Relaxed structures: BS

In BS, every B atom was replaced by Al, Ga or In. Each began in the structure of BS, and the atoms and the lattice relaxed within its symmetry.

BS (Fmm2), relaxed in vdW-DF3-opt2 (Quantum ESPRESSO):
{"group": "Fmm2", "cell": {"a": 3.039, "b": 13.796, "c": 5.255}, "sites": [["B", "8c", 0, 0.0623, 0], ["S", "8c", 0, 0.1243, 0.6666]]}

BS (Fmm2), relaxed in PBEsol+D3(BJ) (GPAW):
{"group": "Fmm2", "cell": {"a": 3.006, "b": 13.415, "c": 5.196}, "sites": [["B", "8c", 0, 0.0639, 0.0001], ["S", "8c", 0, 0.1271, 0.6665]]}

BS (Fmm2), relaxed in LDA (CP2K):
{"group": "Fmm2", "cell": {"a": 3.004, "b": 13.562, "c": 5.194}, "sites": [["B", "8c", 0, 0.0631, 0], ["S", "8c", 0, 0.1254, 0.6666]]}

AlS (Fmm2), relaxed in HSE06+D3 (VASP):
{"group": "Fmm2", "cell": {"a": 3.551, "b": 16.334, "c": 6.136}, "sites": [["Al", "8c", 0, 0.0791, 0.0001], ["S", "8c", 0, 0.1434, 0.6665]]}

AlS (Fmm2), relaxed in rVV10 (our DFT code):
{"group": "Fmm2", "cell": {"a": 3.618, "b": 15.945, "c": 6.235}, "sites": [["Al", "8c", 0, 0.0814, 0.0003], ["S", "8c", 0, 0.1474, 0.6663]]}

AlS (Fmm2), relaxed in r2SCAN+D3(BJ) (our DFT code):
{"group": "Fmm2", "cell": {"a": 3.564, "b": 16.036, "c": 6.148}, "sites": [["Al", "8c", 0, 0.0806, 0.0002], ["S", "8c", 0, 0.1458, 0.6664]]}

AlS (Fmm2), relaxed in r2SCAN+rVV10 (our DFT code):
{"group": "Fmm2", "cell": {"a": 3.569, "b": 16.075, "c": 6.157}, "sites": [["Al", "8c", 0, 0.0806, 0.0002], ["S", "8c", 0, 0.1458, 0.6664]]}

AlS (Fmm2), relaxed in LDA (CP2K):
{"group": "Fmm2", "cell": {"a": 3.512, "b": 15.726, "c": 6.057}, "sites": [["Al", "8c", 0, 0.0814, 0.0002], ["S", "8c", 0, 0.1496, 0.6664]]}

GaS (Fmm2), relaxed in HSE06+D3 (VASP):
{"group": "Fmm2", "cell": {"a": 3.587, "b": 15.949, "c": 6.191}, "sites": [["Ga", "8c", 0, 0.0769, 0.0002], ["S", "8c", 0, 0.1438, 0.6664]]}

GaS (Fmm2), relaxed in rVV10 (our DFT code):
{"group": "Fmm2", "cell": {"a": 3.662, "b": 15.667, "c": 6.303}, "sites": [["Ga", "8c", 0, 0.0791, 0.0004], ["S", "8c", 0, 0.1485, 0.6662]]}

GaS (Fmm2), relaxed in r2SCAN+D3(BJ) (our DFT code):
{"group": "Fmm2", "cell": {"a": 3.586, "b": 15.725, "c": 6.182}, "sites": [["Ga", "8c", 0, 0.0774, 0.0003], ["S", "8c", 0, 0.1454, 0.6663]]}

GaS (Fmm2), relaxed in r2SCAN+rVV10 (our DFT code):
{"group": "Fmm2", "cell": {"a": 3.587, "b": 15.742, "c": 6.183}, "sites": [["Ga", "8c", 0, 0.0774, 0.0003], ["S", "8c", 0, 0.1455, 0.6663]]}

GaS (Fmm2), relaxed in LDA (CP2K):
{"group": "Fmm2", "cell": {"a": 3.55, "b": 15.385, "c": 6.116}, "sites": [["Ga", "8c", 0, 0.0784, 0.0004], ["S", "8c", 0, 0.1488, 0.6662]]}

InS (Fmm2), unstable to distortion according to a learned potential, relaxed in HSE06+D3 (VASP):
{"group": "Fmm2", "cell": {"a": 3.883, "b": 16.741, "c": 6.685}, "sites": [["In", "8c", 0, 0.0834, 0.0004], ["S", "8c", 0, 0.1523, 0.6662]]}

InS (Fmm2), unstable to distortion according to a learned potential, relaxed in rVV10 (our DFT code):
{"group": "Fmm2", "cell": {"a": 3.968, "b": 16.397, "c": 6.782}, "sites": [["In", "8c", 0, 0.0865, 0.001], ["S", "8c", 0, 0.1588, 0.6656]]}

InS (Fmm2), unstable to distortion according to a learned potential, relaxed in r2SCAN+D3(BJ) (our DFT code):
{"group": "Fmm2", "cell": {"a": 3.887, "b": 16.53, "c": 6.666}, "sites": [["In", "8c", 0, 0.0844, 0.0008], ["S", "8c", 0, 0.1551, 0.6658]]}

InS (Fmm2), unstable to distortion according to a learned potential, relaxed in vdW-DF3-opt2 (Quantum ESPRESSO):
{"group": "Fmm2", "cell": {"a": 3.909, "b": 16.358, "c": 6.683}, "sites": [["In", "8c", 0, 0.0855, 0.001], ["S", "8c", 0, 0.1583, 0.6656]]}

InS (Fmm2), unstable to distortion according to a learned potential, relaxed in PBEsol+D3(BJ) (GPAW):
{"group": "Fmm2", "cell": {"a": 3.836, "b": 15.878, "c": 6.528}, "sites": [["In", "8c", 0, 0.0865, 0.0014], ["S", "8c", 0, 0.1618, 0.6652]]}

InS (Fmm2), unstable to distortion according to a learned potential, relaxed in r2SCAN+rVV10 (our DFT code):
{"group": "Fmm2", "cell": {"a": 3.885, "b": 16.514, "c": 6.66}, "sites": [["In", "8c", 0, 0.0845, 0.0008], ["S", "8c", 0, 0.1555, 0.6658]]}

InS (Fmm2), unstable to distortion according to a learned potential, relaxed in LDA (CP2K):
{"group": "Fmm2", "cell": {"a": 3.839, "b": 16.087, "c": 6.575}, "sites": [["In", "8c", 0, 0.0855, 0.0009], ["S", "8c", 0, 0.1593, 0.6657]]}
